RuIrCo4 (C2/m)

The starting structure is that of Co (Fd-3m), with 1/6 of the Co replaced by Ir and 1/6 of the Co replaced by Ru in one ordered arrangement.

Our DFT code relaxed the cell in PBEsol, with our DFT code's soft PAW datasets, plane waves to 420 eV, Gaussian smearing of 0.1 eV. That geometry also served for the hybrid HSE06 (our DFT code). A copy was also relaxed with the machine-learned potential SevenNet-l3i5.

Computing times, on virtual CPUs of a shared AMD EPYC server
Method | k-points | One run
PBEsol (our DFT code) | 10×10×9 | 2 min on 1 CPU
r2SCAN (VASP) | 10×10×9 | not given
HSE06 (our DFT code) | 8×8×7 | 88 s on 8 CPUs
HSE03 (our DFT code) | 8×8×7 | 1.9 min on 8 CPUs
SevenNet-l3i5 | n/a | under 1 s on 1 CPU
PBEsol+DMFT (w2dynamics) | 8×8×8 | not given
One run is the wall time to compute the 6-atom cell from scratch, at fixed geometry with those k-points, plus any analysis of its bands, orbitals and charges, which differs between methods. DMFT's k-points and times are for primitive cells, which can have fewer atoms, and one run covers its bands and all the iterations of its loop.

A machine-learned potential finds that this structure, once disturbed, distorts and gains at least 311 meV per atom. HSE06 tends to make a metal's bands too wide and its moments too large, so a GGA is often nearer to measurement. The density of states is a broadened average over interpolated bands, and can be 20% or more from the value at the Fermi level itself. The spins were started parallel, and another order may lie lower.

data_RuIrCo4
_symmetry_space_group_name_H-M 'C2/m'
_symmetry_Int_Tables_number 12
_cell_length_a 8.347
_cell_length_b 4.486
_cell_length_c 4.959
_cell_angle_alpha 90
_cell_angle_beta 125.08
_cell_angle_gamma 90
loop_
_atom_site_label
_atom_site_fract_x
_atom_site_fract_y
_atom_site_fract_z
Co1 0.3579 0 0.6067
Co2 0.25 0.25 0
Ru1 0 0 0
Ir1 0 0 0.5

Property | PBEsol | HSE06 | SevenNet-l3i5
Formation energy (eV/atom) | 0.492 | n/a | 0.373
Spin moment per atom (μB) | 1.28 | 1.86 | n/a
Volume per atom (Å³) | 12.66 | n/a | 12.83
Bulk modulus (GPa) | n/a | n/a | 228
Density of states at E_F (states/eV per atom) | 1.44 | 0.47 | n/a
Highest phonon at Γ (cm⁻¹) | 428 | n/a | 412

It has no band gap in PBEsol, and the states at the Fermi level are mainly Co d. It has none in HSE06 or HSE03 either. Dynamical mean-field theory (PBEsol+DMFT in w2dynamics; U = 7.3 eV and J = 0.88 eV on Co d; U = 4.7 eV and J = 0.62 eV on Ru d) describes the paramagnet at 600 K. Such results depend on U and J. The paramagnet is a metal whose quasiparticles are damped, so its mass enhancement is rough. It has a mass enhancement of 2.7 and unscreened d moments of up to 1.2 μB.

At 0 K, PBEsol finds it unstable, with imaginary vibration at the zone centre (down to 99i cm⁻¹). In PBEsol it is unstable against its elements.